Crystal record: AuAlS2 (P4/mmm)

The starting structure is that of GeTe (Pnma), with Ge replaced by equal parts of Au and Al and Te replaced by S in one ordered arrangement.

Method
Structure relaxed by rev-vdW-DF2 in the program VASP.

Computing times, on virtual CPUs of a shared server
Method | k-points | One run
rev-vdW-DF2 (VASP) | 11×11×4 | 2.6 min on 1 CPU
r2SCAN+rVV10 (VASP) | 11×11×4 | 1.7 min on 6 CPUs
One run is the wall time to compute the 8-atom cell from scratch, at fixed geometry with those k-points, plus any analysis of its bands, orbitals and charges, which differs between methods.

A machine-learned potential finds that this structure, once disturbed, distorts and gains at least 16 meV per atom. The density of states is a broadened average over interpolated bands, and can be 20% or more from the value at the Fermi level itself. The formation energy's elemental references include the S8 molecule. The k-mesh alone can make changes of about 3% in the density of states, so its trend here is hardly resolved.

Properties
Property | rev-vdW-DF2
Formation energy (eV/atom) | −0.408
Volume per atom (Å³) | 17.49
Bulk modulus (GPa) | 99
Density of states within 0.4 eV of E_F (states/eV per atom) | 0.32
Shear modulus (GPa) | 40

It has no band gap in rev-vdW-DF2, and the states at the Fermi level are mainly S p and Au d.

Structure
The crystal is tetragonal (P4/mmm). Its 8-atom cell in JSON:
{"lattice_angstrom": [[0.0, 0.0, 3.6984], [-3.6984, 0.0, 0.0], [0.0, -10.2323, 0.0]], "species": ["Al", "Al", "S", "S", "S", "S", "Au", "Au"], "fractional": [[0.5, 0.5, 0.375], [0.5, 0.5, 0.875], [0.0, 0.0, 0.875], [0.0, 0.0, 0.375], [0.5, 0.5, 0.125], [0.5, 0.5, 0.625], [0.0, 0.0, 0.625], [0.0, 0.0, 0.125]]}